Relaxed structures: In4Ga2P3As3

One point defect at a time was put into In4Ga2P3As3: In-on-Ga antisite; In-on-As antisite (next to 4 Ga). The perfect cell has 24 atoms. Its lattice was held, and the atoms relaxed.

A neutral In-on-Ga antisite in In4Ga2P3As3 (P-4m2), 24-atom cell, relaxed in r2SCAN (VASP):
24
Lattice="-4.1338 4.1338 0 -4.1338 -4.1338 0 4.1338 0 17.6433" pbc="T T T"
In -6.201 0 1.435
In -2.067 0 1.491
As -2.067 -2.093 3.037
As -2.067 2.093 3.037
In -4.134 -2.067 4.611
In -4.134 2.067 4.611
P -4.026 0 6.093
P -0.107 0 6.093
In -6.201 0 7.442
Ga -2.067 0 7.452
As -2.067 -1.976 8.908
As -2.067 1.976 8.908
Ga 0 -2.067 10.257
Ga 0 2.067 10.257
P -4.158 0 11.514
P 0.024 0 11.514
In -2.067 0 12.974
In 2.067 0 13.028
As -2.067 -2.051 14.574
As -2.067 2.051 14.574
In 0 -2.067 16.148
In 0 2.067 16.148
P 0.015 0 17.628
P 4.119 0 17.628

A neutral In-on-Ga antisite in In4Ga2P3As3 (P-4m2), 24-atom cell, relaxed in PBEsol (VASP):
24
Lattice="-4.1224 4.1224 0 -4.1224 -4.1224 0 4.1224 0 17.5714" pbc="T T T"
In -6.184 0 1.418
In -2.061 0 1.489
As -2.061 -2.091 3.024
As -2.061 2.091 3.024
In -4.122 -2.061 4.594
In -4.122 2.061 4.594
P -4.018 0 6.066
P -0.104 0 6.066
In -6.184 0 7.413
Ga -2.061 0 7.413
As -2.061 -1.969 8.872
As -2.061 1.969 8.872
Ga 0 -2.061 10.221
Ga 0 2.061 10.221
P -4.148 0 11.469
P 0.026 0 11.469
In -2.061 0 12.915
In 2.061 0 12.978
As -2.061 -2.042 14.515
As -2.061 2.042 14.515
In 0 -2.061 16.085
In 0 2.061 16.085
P 0.019 0 17.555
P 4.103 0 17.555

A neutral In-on-As antisite (next to 4 Ga) in In4Ga2P3As3 (P-4m2), 24-atom cell, spin-polarized, relaxed in r2SCAN (VASP):
{"group": "I-42m", "cell": {"a": 5.846, "c": 35.287}, "sites": [["As", "2b", 0, 0, 0.5], ["As", "4e", 0, 0, 0.1657], ["As", "4e", 0, 0, 0.3373], ["Ga", "8i", 0.2395, 0.2395, 0.458], ["In", "2a", 0, 0, 0], ["In", "8i", 0.2443, 0.2443, 0.1199], ["In", "8i", 0.2459, 0.2459, 0.2915], ["P", "4d", 0, 0.5, 0.25], ["P", "8h", 0, 0.5, 0.0774]]}

A neutral In-on-As antisite (next to 4 Ga) in In4Ga2P3As3 (P-4m2), 24-atom cell, spin-polarized, relaxed in PBEsol (VASP):
{"group": "I-42m", "cell": {"a": 5.83, "c": 35.143}, "sites": [["As", "2b", 0, 0, 0.5], ["As", "4e", 0, 0, 0.1659], ["As", "4e", 0, 0, 0.3376], ["Ga", "8i", 0.2395, 0.2395, 0.458], ["In", "2a", 0, 0, 0], ["In", "8i", 0.2436, 0.2436, 0.1198], ["In", "8i", 0.2451, 0.2451, 0.2914], ["P", "4d", 0, 0.5, 0.25], ["P", "8h", 0, 0.5, 0.0773]]}
